Relaxed structures: LiTiP2O7

In LiTiP2O7, one P atom in 8 (site 2 of 2) was replaced by Si, Ge or As. All runs used one cell of 44 atoms, in which the atoms and the lattice relaxed.

LiTiP2O7 (P21), spin-polarized, relaxed in r2SCAN:
{"group": "P2_1", "cell": {"a": 4.912, "b": 8.208, "c": 7.003, "beta": 108.49}, "sites": [["Li", "2a", 0.1704, 0.0051, 0.1639], ["O", "2a", 0.0377, 0.5289, 0.3529], ["O", "2a", 0.1327, 0.1597, 0.3805], ["O", "2a", 0.1993, 0.8261, 0.9891], ["O", "2a", 0.2498, 0.5211, 0.0101], ["O", "2a", 0.3893, 0.1868, 0.0951], ["O", "2a", 0.403, 0.2057, 0.7398], ["O", "2a", 0.4039, 0.9251, 0.581], ["P", "2a", 0.2193, 0.0727, 0.5818], ["P", "2a", 0.4065, 0.6834, 0.0293], ["Ti", "2a", 0.2072, 0.3623, 0.2272]]}

LiTiP2O7 (P21), spin-polarized, relaxed in PBEsol:
{"group": "P2_1", "cell": {"a": 4.922, "b": 8.204, "c": 7.009, "beta": 108.09}, "sites": [["Li", "2a", 0.1661, 0.0069, 0.1599], ["O", "2a", 0.0314, 0.5268, 0.3506], ["O", "2a", 0.1365, 0.159, 0.3799], ["O", "2a", 0.1947, 0.8257, 0.9892], ["O", "2a", 0.2511, 0.5195, 0.012], ["O", "2a", 0.3892, 0.1876, 0.0952], ["O", "2a", 0.4058, 0.2083, 0.7388], ["O", "2a", 0.4131, 0.9249, 0.5824], ["P", "2a", 0.2256, 0.0724, 0.5827], ["P", "2a", 0.4057, 0.6837, 0.0301], ["Ti", "2a", 0.2052, 0.3621, 0.2269]]}

Ge substituting for P (site 2 of 2) in LiTiP2O7 (P21), 1 in 8, spin-polarized, relaxed in r2SCAN:
44
Lattice="2.6199 -0.0254 6.6379 -0.0107 8.1678 -0.0268 -7.2391 -0.0123 6.6973" pbc="T T T"
Ti 0.535 7.056 1.463
O -0.564 0.238 2.349
O -0.18 5.414 2.532
P -1.973 0.619 2.761
O -2.908 7.585 2.77
O 0.627 3.492 3.931
P -0.291 4.703 3.871
O -1.968 1.364 4.079
O -1.709 4.339 4.246
O 0.22 5.796 4.94
O -4.709 5.757 4.962
Ti -2.818 2.92 5.112
Li -2.743 8.129 5.477
Li 2.09 8.126 5.544
O 0.862 1.449 5.944
O -3.845 1.477 5.857
O -6.402 2.754 6.54
P -4.264 5.546 6.484
P 0.625 5.554 6.475
O -1.298 2.655 6.554
O -3.517 4.215 6.558
O 1.34 4.216 6.554
O -6.131 8.132 6.73
O -1.138 0.147 6.755
Ge -5.272 1.479 6.812
P -0.383 1.471 6.817
O -3.335 6.72 6.759
O 1.567 6.703 6.784
O -5.519 5.537 7.347
O -0.654 5.58 7.296
Li -6.813 4.129 7.768
Li -1.87 4.087 7.757
Ti -1.832 7.041 8.195
O 0.099 1.671 8.334
O -4.768 1.736 8.512
O -2.901 0.18 9.155
O -2.539 5.381 9.191
O -5.262 7.565 9.394
P -4.322 0.612 9.502
O -1.687 3.452 10.522
P -2.623 4.651 10.522
O -4.404 1.238 10.893
O -4.04 4.295 10.901
Ti -5.141 2.897 11.835

Ge substituting for P (site 2 of 2) in LiTiP2O7 (P21), 1 in 8, spin-polarized, relaxed in PBEsol:
44
Lattice="2.657 -0.0314 6.676 -0.017 8.1627 -0.0319 -7.234 -0.0109 6.6932" pbc="T T T"
Li 0.408 4.15 1.06
Ti 0.526 7.044 1.466
O -0.591 0.228 2.329
O -0.171 5.396 2.535
P -1.999 0.622 2.746
O -2.961 7.584 2.734
O 0.685 3.481 3.94
P -0.252 4.684 3.884
O -1.988 1.352 4.083
O -1.672 4.304 4.272
O 0.251 5.8 4.948
O -4.695 5.772 4.964
Ti -2.801 2.914 5.126
Li -2.719 8.138 5.51
Li 2.133 8.132 5.596
O -3.816 1.483 5.876
O 0.892 1.456 5.969
O -6.407 2.758 6.539
P -4.248 5.543 6.493
P 0.651 5.547 6.489
O -1.292 2.654 6.566
O -3.501 4.201 6.559
O 1.361 4.195 6.57
O -6.127 8.118 6.728
O -1.113 0.137 6.791
Ge -5.264 1.482 6.825
P -0.36 1.476 6.844
O -3.3 6.713 6.775
O 1.607 6.691 6.807
O -0.637 5.578 7.312
O -5.506 5.535 7.363
Li -1.856 4.096 7.751
Ti -1.815 7.031 8.211
O 0.113 1.695 8.369
O -4.755 1.751 8.536
O -2.907 0.141 9.16
O -2.478 5.373 9.22
O -5.295 7.564 9.419
P -4.326 0.605 9.519
O -1.603 3.446 10.572
P -2.557 4.641 10.562
O -4.375 1.238 10.921
O -3.979 4.263 10.931
Ti -5.093 2.895 11.862

As substituting for P (site 2 of 2) in LiTiP2O7 (P21), 1 in 8, spin-polarized, relaxed in r2SCAN:
44
Lattice="2.6206 0.0481 6.5445 0.198 8.2542 -0.0219 -7.4278 -0.1898 6.6822" pbc="T T T"
Ti 0.635 7.116 1.51
O -0.052 5.393 2.437
O -0.689 -0.012 2.645
P -2.075 0.556 2.848
O -2.911 7.706 2.859
O 0.741 3.5 3.821
P -0.192 4.697 3.782
O -4.255 3.489 4.047
O -2.112 1.398 4.116
O -1.608 4.325 4.144
O -4.783 5.798 4.929
O 0.319 5.789 4.861
Ti -2.78 2.988 5.163
Li 2.119 8.173 5.411
Li -2.76 0.102 5.592
O 0.867 1.453 5.837
O -3.56 1.814 6.184
As -5.35 1.095 6.432
O -6.358 2.515 6.383
P 0.739 5.573 6.402
P -4.231 5.657 6.422
O -1.167 2.762 6.496
O 1.458 4.245 6.5
O -3.349 4.41 6.452
O -1.171 0.224 6.738
P -0.337 1.508 6.749
O 1.662 6.736 6.706
O -3.356 6.879 6.672
O -6.792 -0.132 6.988
O -0.555 5.651 7.217
O -5.466 5.53 7.313
Li -6.681 3.914 7.695
Li -1.751 4.183 7.673
Ti -1.72 7.099 8.115
O -5.051 1.415 8.252
O 0.208 1.673 8.25
O -3.137 -0.011 9.053
O -2.458 5.354 9.083
P -4.578 0.406 9.327
O -5.299 7.418 9.296
P -2.648 4.695 10.44
O -4.672 1.06 10.695
O -4.045 4.265 10.757
Ti -5.238 2.747 11.717

As substituting for P (site 2 of 2) in LiTiP2O7 (P21), 1 in 8, spin-polarized, relaxed in PBEsol:
44
Lattice="2.6456 0.0349 6.5707 0.181 8.2377 -0.0309 -7.41 -0.1818 6.6736" pbc="T T T"
Ti 0.628 7.097 1.519
O -0.024 5.329 2.416
O -0.546 8.146 2.631
P -2.105 0.516 2.845
O 0.808 3.473 3.845
P -0.153 4.659 3.779
O -4.244 3.496 3.993
O -2.139 1.337 4.129
O -1.571 4.262 4.135
O -4.812 5.808 4.926
O 0.326 5.778 4.853
Ti -2.754 2.997 5.147
Li 2.143 8.139 5.452
Li -2.711 0.136 5.622
O 0.92 1.465 5.85
O -3.574 1.811 6.204
As -5.29 1.122 6.419
O -6.354 2.55 6.362
O -3.335 4.418 6.445
P 0.737 5.54 6.403
P -4.223 5.664 6.414
O -1.155 2.739 6.521
O 1.45 4.189 6.476
O -1.12 0.191 6.75
O 1.685 6.684 6.72
O -3.343 6.9 6.651
P -0.3 1.498 6.769
O -6.787 -0.134 7.008
O -0.563 5.619 7.22
O -5.443 5.541 7.338
Li -6.591 3.915 7.713
Li -1.775 4.158 7.68
Ti -1.738 7.084 8.102
O -5.063 1.47 8.272
O 0.251 1.652 8.276
O -3.132 0.007 9.026
O -2.474 5.373 9.092
P -4.57 0.448 9.333
O -5.321 7.45 9.344
O -0.34 7.694 9.375
P -2.622 4.678 10.451
O -4.606 1.127 10.713
O -4.029 4.218 10.771
Ti -5.173 2.754 11.74
